Relaxed structures from a DFT study of Si on O's site in HfO2 (P42/nmc)

They can include metastable forms and reference structures, such as a clean host or a free molecule. Learned potentials proposed many of the starting structures, and made any amorphous part.

A periodic cell (Hf20O39Si, charge -2), relaxed in r2SCAN:
60
Lattice="3.5764 7.1528 -5.2019 3.5764 7.1528 5.2019 7.1528 -3.5764 -5.2019" pbc="T T T"
O 9.499 2.558 -7.915
O 7.863 4.373 -7.587
Hf 9.596 4.383 -6.494
Hf 6.212 4.459 -6.421
Hf 9.808 7.887 -6.371
O 6.851 6.268 -5.854
O 6.182 2.614 -5.574
O 10.011 6.072 -5.424
O 9.972 2.686 -5.343
O 13.435 9.806 -5.328
O 8.144 1.057 -4.951
O 8.063 4.417 -4.894
O 4.593 4.511 -4.876
O 11.693 7.941 -4.898
O 8.429 8.042 -4.912
Si 5.214 8.101 -4.587
Hf 4.461 2.619 -4.056
Hf 7.787 6.355 -3.988
Hf 7.808 9.767 -4.015
Hf 11.426 9.813 -3.976
Hf 7.787 -0.528 -3.825
Hf 11.425 6.196 -3.802
Hf 8.046 2.784 -3.731
Hf 4.172 6.062 -3.643
O 6.173 2.998 -3.03
O 9.671 9.691 -2.959
O 6.193 5.921 -2.893
O 9.572 6.292 -2.865
O 9.845 2.702 -2.755
O 6.165 -1.028 -2.714
O 4.674 0.995 -2.479
O 7.775 8.087 -2.454
O 7.901 1.059 -2.288
O 11.46 7.8 -2.275
O 8.091 4.298 -2.178
O 4.304 4.596 -2.171
O 8.11 11.915 -2.201
O 4.284 7.629 -2.006
Hf 2.744 0.982 -1.633
Hf 9.576 8.034 -1.462
Hf 6.167 4.408 -1.357
Hf 2.481 4.52 -1.279
Hf 6.239 11.659 -1.329
Hf 6.102 7.919 -1.242
Hf 9.831 4.447 -1.148
O 3.26 2.8 -0.633
O 6.504 9.83 -0.565
O 6.507 2.63 -0.416
O 6.523 6.178 -0.384
O 9.868 6.336 -0.201
O 8.064 8 0.163
O 4.827 4.468 0.443
O 8.212 4.453 0.369
O 4.808 8.031 0.438
Hf 8.013 6.257 1.247
Hf 4.424 6.211 1.349
O 2.606 3.319 2.131
O 6.239 9.812 2.103
O 6.271 6.506 2.158
O 4.359 8.191 2.892

A periodic cell (Hf20O39Si), relaxed in r2SCAN:
60
Lattice="3.5764 7.1528 -5.2019 3.5764 7.1528 5.2019 7.1528 -3.5764 -5.2019" pbc="T T T"
O 9.663 2.666 -8.068
O 7.921 4.427 -7.567
Hf 9.723 4.433 -6.569
Hf 6.158 4.433 -6.519
O 6.213 2.633 -5.564
O 10.197 2.732 -5.587
O 10.165 6.125 -5.498
O 6.373 6.192 -5.532
O 13.665 9.874 -5.527
O 8.241 1.241 -5.051
O 4.483 4.349 -5.04
O 8.172 4.508 -4.969
O 8.247 7.958 -4.99
O 11.802 7.994 -4.915
Hf 4.406 2.56 -4.017
Hf 7.737 -0.294 -3.879
Hf 4.225 5.935 -3.882
Si 5.238 8.223 -3.882
Hf 7.693 9.678 -3.902
Hf 11.451 9.785 -3.937
Hf 8.007 2.875 -3.807
Hf 11.526 6.186 -3.815
Hf 7.792 6.291 -3.846
O 2.671 2.638 -3.013
O 6.158 2.938 -3.03
O 9.669 9.742 -2.969
O 9.86 2.885 -2.926
O 9.678 6.244 -2.897
O 6.15 -0.904 -2.762
O 6.114 6.027 -2.772
O 4.565 0.994 -2.376
O 4.301 4.431 -2.383
O 7.91 8.01 -2.351
O 11.533 7.957 -2.369
O 8.064 11.783 -2.366
O 7.894 1.177 -2.307
O 7.981 4.472 -2.285
O 4.508 7.969 -2.203
Hf 2.781 0.844 -1.417
Hf 6.074 4.342 -1.391
Hf 9.725 8.062 -1.435
Hf 2.584 4.474 -1.315
Hf 9.757 4.499 -1.296
Hf 6.236 11.612 -1.32
Hf 6.244 0.769 -1.175
Hf 6.219 7.836 -1.111
O 6.45 9.759 -0.514
O 2.756 2.64 -0.428
O 6.507 2.634 -0.378
O 10.001 6.359 -0.257
O 6.331 6.019 -0.192
O 4.506 4.292 0.218
O 8.034 7.9 0.233
O 8.314 4.426 0.335
O 4.83 7.976 0.511
Hf 4.451 6.081 1.238
Hf 7.978 6.15 1.314
O 2.525 3.383 2.171
O 6.248 6.379 2.33
O 4.466 8.283 3.165

A periodic cell (Hf20O39Si, charge +2), relaxed in r2SCAN:
60
Lattice="3.5764 7.1528 -5.2019 3.5764 7.1528 5.2019 7.1528 -3.5764 -5.2019" pbc="T T T"
O 9.779 2.197 -8.148
O 8.081 4.504 -7.61
Hf 6.298 4.616 -6.495
Hf 9.868 4.565 -6.407
O 9.671 2.709 -5.592
O 9.845 6.377 -5.557
O 13.408 9.869 -5.629
O 6.267 2.777 -5.537
O 6.072 6.401 -5.384
O 7.988 4.643 -5.053
O 7.948 1.008 -4.967
O 8.047 8.146 -4.972
O 4.438 4.441 -4.924
O 11.661 8.118 -4.873
Si 6.82 -2.283 -4.229
Hf 7.979 2.85 -4.065
Hf 11.795 10.038 -4.015
Hf 4.538 2.645 -3.928
Hf 11.667 6.325 -3.879
Hf 8.025 6.394 -3.945
Hf 8.27 9.876 -3.876
Hf 8.458 -0.512 -3.826
Hf 4.472 6.162 -3.772
O 6.449 -1.041 -3.076
O 6.285 2.428 -2.955
O 9.771 2.718 -3.026
O 9.774 6.053 -2.995
O 2.793 2.52 -2.863
O 10.014 9.705 -2.883
O 6.3 6.287 -2.794
O 6.49 9.777 -2.761
O 7.851 4.359 -2.51
O 4.553 4.403 -2.355
O 8.155 7.966 -2.36
O 4.576 0.685 -2.334
O 8.107 11.644 -2.329
O 8.167 0.787 -2.233
O 11.614 7.619 -2.212
O 4.474 7.811 -2.162
Hf 9.687 4.376 -1.696
Hf 2.793 0.954 -1.352
Hf 6.353 8.051 -1.357
Hf 6.364 1.026 -1.287
Hf 2.692 4.482 -1.339
Hf 9.913 8.08 -1.28
Hf 6.24 4.619 -1.233
Hf 6.359 11.563 -1.198
O 6.252 2.771 -0.286
O 9.974 5.967 -0.336
O 2.581 2.672 -0.223
O 6.196 6.389 -0.152
O 6.228 9.757 -0.207
O 7.899 4.603 0.101
O 8.201 8 0.215
O 4.435 4.508 0.267
O 4.245 8.072 0.405
Hf 4.476 6.303 1.336
Hf 7.956 6.305 1.331
O 6.261 6.26 2.395
O 4.499 7.943 3.017

A periodic cell (Hf20O39Si, charge +4), relaxed in r2SCAN:
60
Lattice="3.5764 7.1528 -5.2019 3.5764 7.1528 5.2019 7.1528 -3.5764 -5.2019" pbc="T T T"
O 9.814 3.168 -8.377
O 7.894 4.476 -7.495
Hf 9.849 4.489 -6.489
Hf 6.203 4.525 -6.408
O 9.706 2.647 -5.62
O 10.037 6.339 -5.62
O 6.267 2.682 -5.396
O 6.152 6.402 -5.349
O 8.05 4.574 -4.958
O 8.143 8.123 -4.977
O 11.813 8.181 -4.952
O 7.987 0.868 -4.936
O 4.43 4.443 -4.93
Si 6.454 -2.66 -4.38
Hf 4.487 2.612 -4
Hf 7.941 2.735 -3.991
Hf 11.732 6.23 -3.983
Hf 4.586 6.214 -3.863
Hf 8.004 6.357 -3.921
Hf 8.207 -0.84 -3.786
Hf 8.056 9.815 -3.789
Hf 11.44 9.805 -3.751
O 6.24 -1.353 -3.17
O 9.784 2.673 -3.006
O 9.852 6.272 -3.028
O 2.839 2.661 -2.765
O 6.129 2.716 -2.761
O 6.306 6.243 -2.773
O 9.748 9.741 -2.692
O 6.349 9.921 -2.714
O 7.928 4.415 -2.431
O 11.681 8.102 -2.368
O 4.609 0.651 -2.346
O 8.001 0.832 -2.348
O 4.324 4.755 -2.308
O 8.048 7.966 -2.325
O 8.066 11.687 -2.341
O 4.584 8.083 -2.24
Hf 9.827 4.473 -1.838
Hf 2.794 0.887 -1.424
Hf 6.126 4.487 -1.414
Hf 9.873 7.969 -1.266
Hf 6.281 11.645 -1.271
Hf 6.328 1.057 -1.185
Hf 2.612 4.315 -1.164
Hf 6.291 7.965 -1.236
O 10.257 2.988 -0.462
O 10.122 5.98 -0.452
O 6.274 9.78 -0.191
O 2.468 2.485 -0.133
O 6.37 2.833 -0.105
O 6.288 6.125 -0.137
O 4.313 4.363 0.246
O 8.16 7.933 0.249
O 4.434 7.969 0.275
O 8.372 4.449 0.37
Hf 4.45 6.167 1.257
Hf 7.863 6.247 1.403
O 6.163 6.307 2.437
O 4.574 8.162 2.765

A periodic cell (Hf20O39Si, charge -1, atomic moments summing to 0.7 μB), relaxed in r2SCAN:
60
Lattice="3.5764 7.1528 -5.2019 3.5764 7.1528 5.2019 7.1528 -3.5764 -5.2019" pbc="T T T"
O 9.524 2.582 -7.936
O 7.899 4.42 -7.599
Hf 6.22 4.42 -6.458
Hf 9.645 4.41 -6.506
Hf 9.833 7.904 -6.364
O 6.755 6.233 -5.811
O 6.152 2.609 -5.575
O 10.015 2.703 -5.395
O 10.024 6.1 -5.421
O 13.496 9.867 -5.361
O 8.126 1.116 -4.954
O 8.087 4.422 -4.93
O 4.525 4.48 -4.935
O 8.397 8.041 -4.942
O 11.731 7.959 -4.877
Si 5.355 8.13 -4.395
Hf 4.449 2.594 -4.057
Hf 7.79 6.346 -3.971
Hf 7.774 9.725 -3.96
Hf 11.435 9.826 -3.981
Hf 7.813 -0.465 -3.81
Hf 11.462 6.19 -3.782
Hf 8.045 2.816 -3.738
Hf 4.159 6.025 -3.7
O 6.171 2.983 -3.045
O 9.686 9.719 -2.953
O 6.153 5.917 -2.914
O 9.604 6.255 -2.851
O 9.865 2.778 -2.787
O 6.187 -0.984 -2.718
O 4.659 0.996 -2.444
O 7.831 8.05 -2.407
O 7.921 1.097 -2.277
O 4.268 4.499 -2.253
O 11.491 7.815 -2.272
O 8.125 11.902 -2.256
O 8.037 4.366 -2.229
O 4.334 7.697 -2.114
Hf 2.774 0.923 -1.57
Hf 6.118 4.388 -1.386
Hf 9.628 8.016 -1.427
Hf 2.495 4.537 -1.258
Hf 6.284 11.668 -1.307
Hf 9.758 4.479 -1.231
Hf 6.123 7.91 -1.22
O 6.494 9.812 -0.558
O 3.001 2.741 -0.54
O 6.522 2.644 -0.419
O 6.408 6.138 -0.347
O 9.938 6.317 -0.19
O 8.057 7.951 0.174
O 8.216 4.464 0.336
O 4.692 4.398 0.354
O 4.761 8.023 0.442
Hf 4.449 6.165 1.297
Hf 8.022 6.228 1.269
O 6.252 9.72 2.104
O 2.608 3.376 2.163
O 6.271 6.51 2.164
O 4.404 8.238 3.036

A periodic cell (Hf20O39Si, charge +1, atomic moments summing to 0.8 μB), relaxed in r2SCAN:
60
Lattice="3.5764 7.1528 -5.2019 3.5764 7.1528 5.2019 7.1528 -3.5764 -5.2019" pbc="T T T"
O 9.736 2.747 -8.09
O 7.91 4.44 -7.564
Hf 9.736 4.46 -6.597
Hf 6.138 4.515 -6.505
O 6.208 2.677 -5.604
O 10.148 2.76 -5.568
O 13.67 9.87 -5.551
O 10.215 6.133 -5.531
O 6.18 6.272 -5.43
O 8.192 1.251 -5.084
O 4.458 4.34 -5.073
O 8.111 4.596 -4.999
O 8.275 7.978 -5.006
O 11.819 8.009 -4.956
Hf 7.736 -0.327 -3.955
Hf 4.415 2.559 -4.009
Hf 11.518 9.799 -3.97
Hf 8.01 2.919 -3.867
Hf 4.273 5.944 -3.928
Hf 7.786 9.681 -3.883
Hf 11.56 6.192 -3.839
Hf 7.782 6.361 -3.806
Si 5.381 8.259 -3.706
O 2.694 2.559 -2.951
O 6.178 2.917 -3.041
O 9.735 9.684 -3.025
O 6.025 10.204 -2.97
O 9.841 2.844 -2.935
O 9.706 6.275 -2.941
O 6.176 -0.925 -2.812
O 6.085 6.081 -2.715
O 4.563 0.938 -2.365
O 7.923 1.127 -2.385
O 4.298 4.418 -2.447
O 11.617 7.969 -2.412
O 8.016 11.617 -2.436
O 7.968 4.513 -2.327
O 7.952 8.022 -2.295
O 4.588 8.08 -2.13
Hf 9.812 8.092 -1.458
Hf 2.756 0.916 -1.418
Hf 6.074 4.343 -1.414
Hf 2.619 4.489 -1.298
Hf 9.736 4.511 -1.326
Hf 6.21 11.572 -1.326
Hf 6.275 0.773 -1.203
Hf 6.274 7.822 -1.008
O 2.652 2.665 -0.352
O 6.536 2.651 -0.411
O 6.403 9.756 -0.408
O 10.049 6.349 -0.316
O 6.324 5.98 -0.13
O 4.452 4.287 0.165
O 8.352 4.452 0.327
O 8.05 7.883 0.275
O 4.845 7.939 0.561
Hf 4.434 6.065 1.245
Hf 7.944 6.135 1.367
O 6.2 6.309 2.417
O 4.446 8.263 3.167

A periodic cell (Hf20O39Si, charge +3, atomic moments summing to 0.7 μB), relaxed in r2SCAN:
60
Lattice="3.5764 7.1528 -5.2019 3.5764 7.1528 5.2019 7.1528 -3.5764 -5.2019" pbc="T T T"
O 9.84 3.203 -8.366
O 7.893 4.463 -7.529
Hf 9.851 4.501 -6.477
Hf 6.2 4.525 -6.439
O 9.674 2.643 -5.668
O 13.816 9.982 -5.701
O 10.076 6.359 -5.645
O 6.288 2.684 -5.422
O 6.145 6.389 -5.357
O 8.074 4.594 -4.984
O 8.149 8.063 -4.968
O 7.994 0.875 -4.909
O 4.461 4.384 -4.949
O 11.855 8.161 -4.905
Si 6.466 -2.596 -4.299
Hf 7.976 2.756 -4.038
Hf 11.685 6.22 -3.996
Hf 4.477 2.587 -3.949
Hf 4.546 6.164 -3.942
Hf 8.065 9.814 -3.877
Hf 7.959 6.317 -3.847
Hf 8.239 -0.79 -3.714
Hf 11.457 9.789 -3.727
O 6.234 -1.311 -3.156
O 9.773 2.733 -3.043
O 9.846 6.218 -3.035
O 2.764 2.639 -2.792
O 6.194 2.719 -2.806
O 6.218 6.259 -2.773
O 9.721 9.738 -2.723
O 6.414 9.924 -2.716
O 4.634 0.661 -2.411
O 7.904 4.479 -2.415
O 4.253 4.757 -2.393
O 8.019 0.826 -2.308
O 8.048 7.911 -2.32
O 11.676 8.108 -2.341
O 8.067 11.737 -2.346
O 4.584 8.204 -2.232
Hf 9.797 4.447 -1.758
Hf 2.851 0.929 -1.411
Hf 6.02 4.437 -1.42
Hf 9.874 7.983 -1.259
Hf 6.284 1.09 -1.193
Hf 2.641 4.274 -1.159
Hf 6.289 7.953 -1.246
Hf 6.286 11.604 -1.237
O 10.075 6.051 -0.446
O 6.274 9.75 -0.183
O 2.443 2.469 -0.071
O 6.438 2.842 -0.077
O 6.304 6.116 -0.14
O 4.331 4.422 0.25
O 8.152 7.954 0.239
O 8.446 4.432 0.348
O 4.42 7.954 0.272
Hf 4.476 6.201 1.324
Hf 7.859 6.254 1.36
O 6.204 6.324 2.445
O 4.555 8.112 2.82

A periodic cell (Hf20O39Si, charge +6), relaxed in r2SCAN:
60
Lattice="3.5764 7.1528 -5.2019 3.5764 7.1528 5.2019 7.1528 -3.5764 -5.2019" pbc="T T T"
O 9.745 2.98 -8.194
O 7.886 4.718 -7.59
Hf 9.899 4.533 -6.663
Hf 6.296 4.301 -6.341
O 5.748 6.315 -5.692
O 9.758 2.703 -5.56
O 6.346 2.575 -5.293
O 9.935 6.363 -5.325
O 7.938 4.56 -4.996
O 7.965 7.944 -5.046
O 8.113 0.92 -4.921
O 11.868 8.161 -4.904
O 4.468 4.287 -4.842
Hf 11.656 6.36 -3.97
Hf 4.451 2.494 -3.896
Hf 8.041 2.778 -3.912
Hf 8.048 9.679 -3.921
Hf 4.449 6.078 -3.758
Hf 8.198 6.24 -3.82
Hf 11.463 9.886 -3.755
Hf 8.173 -0.683 -3.683
O 6.31 6.288 -2.981
O 10.204 3.14 -2.924
O 6.212 2.679 -2.756
O 6.337 -0.86 -2.735
O 2.697 2.656 -2.684
O 9.924 6.149 -2.718
O 4.562 8.082 -2.677
O 9.722 9.948 -2.669
O 6.414 9.919 -2.631
O 4.55 0.786 -2.465
O 7.961 4.423 -2.426
O 8.142 7.971 -2.43
O 11.588 8.089 -2.363
O 8.176 0.981 -2.337
O 4.374 4.677 -2.248
O 8.059 11.963 -2.144
Hf 6.299 7.959 -1.413
Hf 6.301 0.882 -1.324
Hf 2.897 1.019 -1.307
Hf 6.192 4.322 -1.308
Hf 2.576 4.341 -1.189
Hf 9.578 4.607 -1.25
Hf 9.851 7.974 -1.217
Hf 6.301 11.418 -1.095
O 6.761 13.469 -0.476
O 6.237 6.175 -0.336
O 6.235 2.581 -0.115
O 4.418 8.091 -0.068
O 6.23 9.696 -0.085
O 2.568 2.575 -0.003
O 9.846 6.235 -0.034
O 8.032 7.976 0.145
O 4.387 4.315 0.24
O 8.055 4.395 0.202
Hf 4.423 6.268 0.777
Hf 8.127 6.241 1.296
O 5.77 6.8 2.264
Si 4.453 6.476 3.49
O 4.447 8.183 3.799

A periodic cell (Hf20O39Si, charge +5, atomic moments summing to 0.7 μB), relaxed in r2SCAN:
60
Lattice="3.5764 7.1528 -5.2019 3.5764 7.1528 5.2019 7.1528 -3.5764 -5.2019" pbc="T T T"
O 9.761 3.032 -8.208
O 7.861 4.711 -7.604
Hf 9.895 4.539 -6.663
Hf 6.284 4.3 -6.338
O 5.771 6.317 -5.7
O 9.77 2.679 -5.566
O 6.356 2.581 -5.274
O 9.954 6.372 -5.342
O 7.98 7.878 -5.068
O 7.972 4.546 -5.015
O 8.114 0.913 -4.903
O 11.948 8.178 -4.854
O 4.481 4.289 -4.839
Hf 11.652 6.377 -3.997
Hf 8.041 9.646 -3.988
Hf 4.428 2.499 -3.872
Hf 8.054 2.764 -3.908
Hf 4.453 6.111 -3.773
Hf 8.202 6.215 -3.816
Hf 11.463 9.891 -3.72
Hf 8.179 -0.67 -3.633
O 6.313 6.329 -3.009
O 10.19 3.158 -2.927
O 6.216 2.656 -2.754
O 6.323 -0.874 -2.743
O 2.645 2.663 -2.711
O 9.936 6.137 -2.73
O 4.574 8.1 -2.666
O 6.443 9.922 -2.613
O 9.695 9.939 -2.642
O 4.512 0.706 -2.547
O 8.152 7.956 -2.453
O 7.93 4.42 -2.425
O 8.172 0.991 -2.308
O 4.368 4.716 -2.27
O 11.598 8.111 -2.333
O 8.062 11.991 -2.145
Hf 6.316 7.956 -1.42
Hf 6.186 0.904 -1.346
Hf 2.924 1.074 -1.322
Hf 6.135 4.246 -1.277
Hf 9.566 4.605 -1.256
Hf 2.616 4.278 -1.166
Hf 9.853 7.999 -1.221
Hf 6.307 11.427 -1.088
O 6.773 13.473 -0.483
O 6.251 6.156 -0.339
O 9.809 6.251 -0.06
O 4.419 8.088 -0.08
O 6.228 9.696 -0.089
O 6.312 2.548 -0.04
O 2.514 2.546 0.073
O 8.021 8 0.119
O 8.071 4.373 0.198
O 4.411 4.324 0.257
Hf 4.423 6.283 0.777
Hf 8.116 6.23 1.246
O 5.737 6.844 2.258
Si 4.475 6.5 3.497
O 4.444 8.194 3.84

A periodic cell (Hf20O39Si, charge +4), relaxed in r2SCAN:
60
Lattice="3.5764 7.1528 -5.2019 3.5764 7.1528 5.2019 7.1528 -3.5764 -5.2019" pbc="T T T"
O 9.854 3.132 -8.364
O 7.942 4.483 -7.534
Hf 6.223 4.463 -6.477
Hf 9.875 4.472 -6.455
O 13.824 9.877 -5.714
O 9.902 2.63 -5.638
O 10.016 6.305 -5.597
O 6.321 2.636 -5.43
O 6.171 6.353 -5.41
O 4.528 4.352 -4.984
O 8.087 4.528 -4.973
O 8.18 8.096 -5.013
O 11.783 8.103 -4.963
O 8.142 0.924 -4.946
Si 6.493 -2.652 -4.206
Hf 4.515 2.554 -4.01
Hf 7.964 2.747 -3.96
Hf 4.598 6.108 -3.963
Hf 11.745 6.184 -3.943
Hf 8.059 6.319 -3.925
Hf 8.236 -0.774 -3.835
Hf 8.071 9.784 -3.821
Hf 11.484 9.757 -3.807
O 6.272 -1.326 -3.148
O 9.804 2.717 -3.028
O 9.877 6.24 -3.008
O 2.855 2.628 -2.785
O 6.182 2.705 -2.792
O 6.302 6.224 -2.839
O 9.788 9.763 -2.755
O 6.366 9.863 -2.76
O 4.64 0.657 -2.403
O 8.027 0.798 -2.37
O 7.985 4.439 -2.401
O 4.345 4.699 -2.398
O 8.074 7.96 -2.368
O 11.723 8.116 -2.388
O 8.08 11.648 -2.41
O 4.573 8.103 -2.258
Hf 9.859 4.437 -1.668
Hf 6.138 4.476 -1.459
Hf 2.819 0.848 -1.448
Hf 6.295 7.965 -1.278
Hf 9.89 7.963 -1.309
Hf 6.308 11.582 -1.288
Hf 6.356 1.02 -1.19
Hf 2.652 4.287 -1.193
O 10.161 6.139 -0.447
O 2.496 2.459 -0.159
O 6.457 2.817 -0.163
O 6.339 6.094 -0.198
O 6.306 9.762 -0.204
O 4.38 4.307 0.172
O 8.152 7.924 0.202
O 8.512 4.435 0.328
O 4.519 7.962 0.29
Hf 4.421 6.119 1.199
Hf 7.87 6.25 1.354
O 6.172 6.314 2.37
O 4.57 8.168 2.857

A periodic cell (Hf20O39Si), relaxed in r2SCAN:
60
Lattice="3.5764 7.1528 -5.2019 3.5764 7.1528 5.2019 7.1528 -3.5764 -5.2019" pbc="T T T"
O 9.5 2.575 -7.923
O 7.999 4.476 -7.696
Hf 6.272 4.405 -6.551
Hf 9.686 4.382 -6.477
Hf 9.919 7.895 -6.395
O 6.951 6.192 -5.923
O 6.1 2.635 -5.578
O 10.037 2.647 -5.405
O 9.957 6.102 -5.376
O 6.448 -0.917 -5.346
O 13.441 10.017 -5.333
O 8.098 4.335 -5.014
O 4.489 4.555 -4.954
O 8.089 1.078 -4.927
O 11.757 8.015 -4.874
O 8.591 8.109 -4.889
Si 5.756 7.927 -4.298
Hf 8.022 6.281 -4.082
Hf 4.478 2.609 -4.034
Hf 11.467 9.95 -4.042
Hf 8.063 -0.591 -3.801
Hf 8.063 2.764 -3.775
Hf 11.585 6.254 -3.752
Hf 7.835 9.669 -3.846
Hf 4.082 6.089 -3.711
O 6.095 6.391 -3.292
O 6.206 3.03 -3.052
O 2.761 2.707 -2.899
O 9.757 9.846 -2.943
O 9.85 2.875 -2.801
O 9.727 6.273 -2.826
O 6.249 10.33 -2.755
O 6.337 -0.935 -2.725
O 4.709 1.018 -2.421
O 7.955 4.644 -2.418
O 8.009 1.081 -2.326
O 4.359 4.62 -2.276
O 7.933 8.068 -2.316
O 8.127 11.955 -2.284
O 11.533 7.825 -2.225
O 4.328 7.77 -2.098
Hf 2.799 0.87 -1.57
Hf 6.18 4.39 -1.364
Hf 9.713 4.557 -1.383
Hf 2.569 4.454 -1.262
Hf 9.729 7.984 -1.326
Hf 6.135 8.037 -1.216
Hf 6.338 11.711 -1.22
O 6.636 2.665 -0.501
O 6.077 6.206 -0.485
O 2.595 2.682 -0.258
O 6.451 9.867 -0.321
O 8.023 4.61 0.171
O 8.057 7.923 0.215
O 4.604 4.273 0.302
O 4.723 8.08 0.479
Hf 4.515 6.144 1.195
Hf 8.178 6.253 1.359
O 6.323 6.51 2.089
O 4.449 8.261 3.103

A periodic cell (Hf20O39Si, charge -2), relaxed in r2SCAN:
60
Lattice="3.5764 7.1528 -5.2019 3.5764 7.1528 5.2019 7.1528 -3.5764 -5.2019" pbc="T T T"
O 9.525 2.498 -7.913
O 7.884 4.312 -7.584
Hf 9.614 4.38 -6.495
Hf 6.231 4.467 -6.43
Hf 9.79 7.909 -6.328
O 6.883 6.263 -5.828
O 6.162 2.622 -5.583
O 10.016 2.684 -5.382
O 9.938 6.077 -5.378
O 13.319 9.783 -5.338
O 8.221 1.026 -4.865
O 8.086 4.367 -4.907
O 4.565 4.545 -4.938
O 8.39 8.073 -4.857
O 11.625 7.936 -4.838
Si 4.991 8.063 -4.721
Hf 4.468 2.673 -3.993
Hf 7.871 6.309 -3.988
Hf 11.476 9.852 -4.01
Hf 7.861 9.828 -3.925
Hf 7.776 -0.564 -3.779
Hf 11.427 6.209 -3.768
Hf 8.104 2.762 -3.698
Hf 4.191 6.046 -3.631
O 2.651 2.615 -3.022
O 6.225 2.954 -3.031
O 6.219 5.86 -2.987
O 9.746 9.577 -2.985
O 6.115 10.143 -2.904
O 9.915 2.515 -2.795
O 9.599 6.287 -2.813
O 6.125 -1.018 -2.685
O 4.651 1.003 -2.445
O 7.766 8.049 -2.434
O 8.119 11.604 -2.302
O 7.919 1.007 -2.235
O 8.168 4.257 -2.199
O 4.341 4.463 -2.233
O 11.491 7.699 -2.154
O 4.318 7.673 -2.048
Hf 2.712 0.958 -1.63
Hf 9.58 8.048 -1.456
Hf 6.246 4.43 -1.382
Hf 6.269 11.643 -1.317
Hf 2.528 4.469 -1.244
Hf 6.108 8.051 -1.216
Hf 9.931 4.503 -1.053
O 3.222 2.751 -0.513
O 6.511 2.648 -0.423
O 6.442 6.242 -0.408
O 6.473 9.878 -0.404
O 9.814 6.396 -0.138
O 8.015 8.047 0.198
O 8.137 4.516 0.337
O 4.808 4.467 0.382
O 4.77 8.062 0.41
Hf 8.005 6.308 1.241
Hf 4.451 6.23 1.283
O 6.254 6.41 2.21
O 4.331 8.091 2.809

A periodic cell (Hf20O39Si, charge +2), relaxed in r2SCAN:
60
Lattice="3.5764 7.1528 -5.2019 3.5764 7.1528 5.2019 7.1528 -3.5764 -5.2019" pbc="T T T"
Si 10.07 4.469 -9.336
O 9.974 3.121 -8.327
O 8.01 4.187 -7.424
Hf 6.271 4.453 -6.494
Hf 9.867 4.45 -6.395
O 9.625 2.54 -5.713
O 10.164 6.376 -5.727
O 13.841 9.828 -5.667
O 6.493 2.652 -5.485
O 6.223 6.283 -5.368
O 8.053 0.716 -5.014
O 4.561 4.216 -5.042
O 8.241 7.932 -5.039
O 11.758 8.235 -5.024
O 8.214 4.551 -4.91
Hf 8.078 9.791 -4.172
Hf 8.114 2.606 -4.134
Hf 4.557 5.982 -4.108
Hf 11.63 6.34 -4.147
Hf 8.313 -0.838 -3.66
Hf 4.483 2.63 -3.675
Hf 7.954 6.211 -3.747
Hf 11.452 9.805 -3.692
O 6.23 -1.353 -3.129
O 9.924 6.076 -3.057
O 9.811 2.803 -3.024
O 2.633 2.515 -2.802
O 6.342 2.785 -2.816
O 6.107 6.251 -2.789
O 9.645 9.749 -2.791
O 6.537 9.918 -2.764
O 4.765 0.694 -2.578
O 4.235 4.6 -2.568
O 8.079 0.841 -2.434
O 8.052 7.818 -2.373
O 11.675 8.081 -2.447
O 7.926 4.631 -2.252
O 8.124 11.836 -2.347
O 4.598 8.312 -2.231
Hf 9.839 4.46 -1.611
Hf 2.999 0.844 -1.43
Hf 5.992 4.453 -1.424
Hf 6.329 8.02 -1.276
Hf 9.854 8.075 -1.337
Hf 6.341 11.586 -1.314
Hf 6.331 1.16 -1.229
Hf 2.663 4.14 -1.192
O 9.637 6.267 -0.486
O 6.133 9.829 -0.256
O 6.363 6.173 -0.188
O 6.458 2.904 -0.054
O 2.481 2.346 -0.029
O 8.05 8.207 0.15
O 4.335 4.511 0.188
O 4.41 7.945 0.312
O 8.527 4.355 0.403
Hf 8.052 6.416 1.067
Hf 4.617 6.272 1.469
O 6.478 6.23 2.389
O 4.634 7.812 3.036

A periodic cell (Hf20O39Si, charge +3, atomic moments summing to 0.7 μB), relaxed in r2SCAN:
60
Lattice="3.5764 7.1528 -5.2019 3.5764 7.1528 5.2019 7.1528 -3.5764 -5.2019" pbc="T T T"
Si 10.075 4.5 -9.397
O 9.866 3.137 -8.361
O 7.944 4.463 -7.537
Hf 6.215 4.477 -6.493
Hf 9.875 4.477 -6.452
O 9.914 2.624 -5.655
O 13.829 9.863 -5.723
O 10.009 6.322 -5.61
O 6.321 2.644 -5.437
O 6.179 6.347 -5.421
O 4.529 4.34 -4.996
O 8.1 4.528 -4.977
O 8.166 8.061 -4.992
O 8.136 0.931 -4.943
O 11.806 8.1 -4.947
Hf 4.512 2.554 -3.988
Hf 7.979 2.751 -3.972
Hf 4.601 6.108 -3.992
Hf 11.729 6.191 -3.953
Hf 8.048 6.296 -3.905
Hf 8.072 9.785 -3.853
Hf 8.225 -0.757 -3.814
Hf 11.496 9.748 -3.784
O 6.265 -1.329 -3.145
O 9.807 2.746 -3.038
O 9.877 6.229 -3.006
O 2.806 2.629 -2.827
O 6.222 2.692 -2.825
O 6.285 6.239 -2.839
O 9.776 9.762 -2.756
O 6.377 9.868 -2.763
O 4.654 0.627 -2.449
O 8.029 0.805 -2.355
O 7.971 4.451 -2.385
O 4.319 4.718 -2.449
O 8.08 7.953 -2.365
O 11.724 8.116 -2.37
O 8.069 11.656 -2.408
O 4.574 8.132 -2.253
Hf 9.853 4.434 -1.654
Hf 6.076 4.418 -1.45
Hf 2.871 0.894 -1.439
Hf 6.301 7.944 -1.286
Hf 9.899 7.973 -1.301
Hf 6.296 11.561 -1.277
Hf 6.305 1.064 -1.197
Hf 2.701 4.245 -1.195
O 10.15 6.152 -0.441
O 6.335 6.091 -0.206
O 6.312 9.749 -0.215
O 2.464 2.449 -0.118
O 6.493 2.825 -0.12
O 4.393 4.347 0.2
O 8.148 7.932 0.2
O 8.526 4.424 0.328
O 4.515 7.97 0.289
Hf 4.432 6.146 1.22
Hf 7.866 6.238 1.331
O 6.185 6.299 2.375
O 4.574 8.157 2.876
